Relaxed structures: Sc2Rh4Cu2B

In Sc2Rh4Cu2B, every Rh atom was replaced by Ag, Pt or Au. Each began in the structure of Sc2Rh4Cu2B, and the atoms and the lattice relaxed within its symmetry.

Sc2Ag4Cu2B (I4/mmm), unstable to distortion according to a learned potential, relaxed in PBEsol:
{"group": "I4/mmm", "cell": {"a": 5.981, "c": 7.854}, "sites": [["Ag", "8h", 0.2383, 0.2383, 0.5], ["B", "2a", 0, 0, 0], ["Cu", "4e", 0, 0, 0.2573], ["Sc", "4d", 0, 0.5, 0.25]]}

Sc2Ag4Cu2B (I4/mmm), unstable to distortion according to a learned potential, relaxed in r2SCAN+SOC:
{"group": "I4/mmm", "cell": {"a": 6.035, "c": 7.918}, "sites": [["Ag", "8h", 0.2374, 0.2374, 0.5], ["B", "2a", 0, 0, 0], ["Cu", "4e", 0, 0, 0.255], ["Sc", "4d", 0, 0.5, 0.25]]}

Sc2Pt4Cu2B (I4/mmm), unstable to distortion according to a learned potential, relaxed in PBEsol:
{"group": "I4/mmm", "cell": {"a": 5.732, "c": 7.848}, "sites": [["B", "2a", 0, 0, 0], ["Cu", "4e", 0, 0, 0.267], ["Pt", "8h", 0.2433, 0.2433, 0.5], ["Sc", "4d", 0, 0.5, 0.25]]}

Sc2Pt4Cu2B (I4/mmm), unstable to distortion according to a learned potential, relaxed in r2SCAN+SOC:
{"group": "I4/mmm", "cell": {"a": 5.756, "c": 7.906}, "sites": [["B", "2a", 0, 0, 0], ["Cu", "4e", 0, 0, 0.268], ["Pt", "8h", 0.2439, 0.2439, 0.5], ["Sc", "4d", 0, 0.5, 0.25]]}

Sc2Pt4Cu2B (I4/mmm), unstable to distortion according to a learned potential, relaxed in HSE06:
{"group": "I4/mmm", "cell": {"a": 5.766, "c": 7.924}, "sites": [["B", "2a", 0, 0, 0], ["Cu", "4e", 0, 0, 0.2688], ["Pt", "8h", 0.2455, 0.2455, 0.5], ["Sc", "4d", 0, 0.5, 0.25]]}

Sc2Au4Cu2B (I4/mmm), unstable to distortion according to a learned potential, relaxed in PBEsol:
{"group": "I4/mmm", "cell": {"a": 6.306, "c": 7.075}, "sites": [["Au", "8h", 0.2443, 0.2443, 0], ["B", "2a", 0, 0, 0], ["Cu", "4e", 0, 0, 0.2974], ["Sc", "4d", 0, 0.5, 0.25]]}

Sc2Au4Cu2B (I4/mmm), unstable to distortion according to a learned potential, relaxed in r2SCAN+SOC:
{"group": "I4/mmm", "cell": {"a": 6.368, "c": 7.067}, "sites": [["Au", "8h", 0.2419, 0.2419, 0], ["B", "2a", 0, 0, 0], ["Cu", "4e", 0, 0, 0.3031], ["Sc", "4d", 0, 0.5, 0.25]]}

Sc2Au4Cu2B (I4/mmm), unstable to distortion according to a learned potential, relaxed in HSE06:
{"group": "I4/mmm", "cell": {"a": 6.403, "c": 7.113}, "sites": [["Au", "8h", 0.2394, 0.2394, 0], ["B", "2a", 0, 0, 0], ["Cu", "4e", 0, 0, 0.3048], ["Sc", "4d", 0, 0.5, 0.25]]}

Sc2Ag4Cu2B (I4/mmm), held on the lattice of Sc2Rh4Cu2B, relaxed in r2SCAN:
{"group": "I4/mmm", "cell": {"a": 5.716, "c": 7.492}, "sites": [["Ag", "8h", 0.2376, 0.2376, 0.5], ["B", "2a", 0, 0, 0], ["Cu", "4e", 0, 0, 0.2606], ["Sc", "4d", 0, 0.5, 0.25]]}

Sc2Ag4Cu2B (I4/mmm), held on the lattice of Sc2Rh4Cu2B, relaxed in PBEsol:
{"group": "I4/mmm", "cell": {"a": 5.671, "c": 7.482}, "sites": [["Ag", "8h", 0.2378, 0.2378, 0.5], ["B", "2a", 0, 0, 0], ["Cu", "4e", 0, 0, 0.2608], ["Sc", "4d", 0, 0.5, 0.25]]}

Sc2Ag4Cu2B (I4/mmm), held on the lattice of Sc2Rh4Cu2B, relaxed in r2SCAN+SOC:
{"group": "I4/mmm", "cell": {"a": 5.715, "c": 7.494}, "sites": [["Ag", "8h", 0.2376, 0.2376, 0.5], ["B", "2a", 0, 0, 0], ["Cu", "4e", 0, 0, 0.2605], ["Sc", "4d", 0, 0.5, 0.25]]}

Sc2Ag4Cu2B (I4/mmm), held on the lattice of Sc2Rh4Cu2B, relaxed in HSE06:
{"group": "I4/mmm", "cell": {"a": 5.724, "c": 7.475}, "sites": [["Ag", "8h", 0.2392, 0.2392, 0.5], ["B", "2a", 0, 0, 0], ["Cu", "4e", 0, 0, 0.2622], ["Sc", "4d", 0, 0.5, 0.25]]}
